Zr2Co12AlSn11 (P-6m2)

The starting structure is that of Zr2Mn12GaSn11 (Amm2), with Mn replaced by Co, and Ga replaced by Al.

Method
VASP relaxed the atoms and the lattice in PBE, with PBE PAW potentials (Al, Co, Zr_sv, Sn_d), a 520 eV cutoff, Gaussian smearing of 0.1 eV and 2×6×6 k-points along the computed cell's own vectors. The spins are collinear and spin–orbit coupling is left out, so no moment has an orbital part. An atom's moment is the part within a sphere round it, so the atoms' moments needn't add up to the cell's.

Computing times, on virtual CPUs of a shared Intel Xeon server
Method | k-points | Work | Runs | Total CPU time
PBE (VASP) | 2×6×6 | 1 cell of 26 atoms, relaxed | 4 | 21 h
A total includes any relaxation, mostly from another method's geometry, and further runs for band edges, spin states, other properties or references, whose cells and meshes can differ.

The PBE formation energy is against the pure elements, each relaxed by the same method, and has no fitted corrections. In a test on known compounds, such values lay typically 0.05 eV per atom from measured enthalpies, and over 0.18 in one case of ten. It doesn't show whether the crystal is stable against other compounds.

Structure
The crystal is hexagonal (P-6m2). Its 26-atom cell in fractional coordinates:
a, b, c = 17.031, 5.306, 5.306 Å; α, β, γ = 60°, 90°, 90°
Al 0 0.6666 0.6666
Co 0.8803 0.5039 0.9921
Co 0.3756 0.4996 0.0005
Co 0.8803 0.9921 0.5039
Co 0.3756 0.0005 0.4996
Co 0.8803 0.5039 0.5039
Co 0.3756 0.4996 0.4996
Co 0.1197 0.5039 0.9921
Co 0.6244 0.4996 0.0005
Co 0.1197 0.9921 0.5039
Co 0.6244 0.0005 0.4996
Co 0.1197 0.5039 0.5039
Co 0.6244 0.4996 0.4996
Zr 0 0.9999 0.9999
Zr 0.5 0.9999 0.9999
Sn 0.8357 0.9999 0.9999
Sn 0.3345 0.9999 0.9999
Sn 0.1643 0.9999 0.9999
Sn 0.6655 0.9999 0.9999
Sn 0.7515 0.6666 0.6666
Sn 0.2485 0.6666 0.6666
Sn 0.7528 0.3333 0.3333
Sn 0.2472 0.3333 0.3333
Sn 0.5 0.6666 0.6666
Sn 0 0.3333 0.3333
Sn 0.5 0.3333 0.3333

Spin moments in μB, in the same order of atoms:
PBE: 0.00 0.00 0.00 0.00 0.00 0.00 0.00 0.00 0.00 0.00 0.00 0.00 0.00 0.00 0.00 0.00 0.00 0.00 0.00 0.00 0.00 0.00 0.00 0.00 0.00 0.00

Results
Net spin moment of the 26-atom cell: PBE gives 0.01 μB
Formation energy: PBE gives −0.133 eV/atom
Volume: PBE gives 15.97 Å³ per atom

In PBE the state given has no atom with a moment of 0.1 μB or more, and no gap or one of under 0.1 eV. Its spins started with sizes of 2.5 μB on Co. The crystal was first relaxed from a start with parallel spins, and two other patterns of signs were then tried at that geometry. Both ended with much the same moments as the first. An order that wasn't tried may lie lower. The relaxation kept the symmetry of the atoms and their starting spins. Any distortions of under 0.02 Å were then averaged out. The crystal started in the space group Amm2 and ended in P-6m2.